Computed properties of Ag2Cd2I5Cl (Cm)

Ag2Cd2I5Cl was derived from AgCdCl3 (C2/m) by replacing 83.3% of the Cl by I in an ordered pattern.

Structure relaxed by PBEsol in our DFT code. Also run on that structure: the hybrid HSE06 (our DFT code). Relaxed separately: the machine-learned potential PET-OMAD-S and r2SCAN (our DFT code).

Computing times, on virtual CPUs of a shared AMD EPYC server
Method | k-points | One run
PBEsol (our DFT code) | 6×4×6 | 2.9 min on 1 CPU
r2SCAN (our DFT code) | 6×4×6 | 76 s on 2 CPUs
HSE06 (our DFT code) | 4×2×4 | 2.2 min on 2 CPUs
PET-OMAD-S | n/a | under 1 s on 1 CPU
One run is the wall time to compute the 10-atom cell from scratch, at fixed geometry with those k-points, plus any analysis of its bands, orbitals and charges, which differs between methods.

Spin-orbit coupling is left out of the properties listed below, though the crystal holds I. The formation energy's elemental references include the I2 molecule.

Band gap (eV): PBEsol gives 1.58, HSE06 gives 2.77, r2SCAN gives 2.13
Formation energy (eV/atom): PBEsol gives −0.625, PET-OMAD-S gives −0.582, r2SCAN gives −0.740
Volume per atom (Å³): PBEsol gives 34.05, PET-OMAD-S gives 33.50, r2SCAN gives 35.88
Harmonic-mean electron mass (m_e): PBEsol gives 0.234, r2SCAN gives 0.282
Long-wavelength refractive index: PBEsol gives 2.24, r2SCAN gives 2.08

In PBEsol the gap is direct; the valence edge is mainly I p and Ag d. PBEsol in the program GPAW has no result, as its relaxation didn't settle in 14 steps. Local-orbital LDA in the program CP2K has no result, as it relaxes the crystal to another structure.

At 0 K, PBEsol finds almost no stiffness against one strain.

The crystal is monoclinic (Cm). Its primitive cell in extended XYZ format, in Å:
10
Lattice="0 4.321 0 -1.7505 0 8.7608 9.0873 -2.1605 -0.4592" pbc="T T T"
Cl 3.191 0 0.145
I 4.494 2.161 7.876
I 2.271 0 5.236
I 4.98 2.161 3.043
I 8.518 0 1.677
I -1.21 2.161 6.763
Ag 0.162 0 3.594
Ag 6.965 2.161 4.875
Cd 5.652 0 1.12
Cd 1.661 2.161 7.18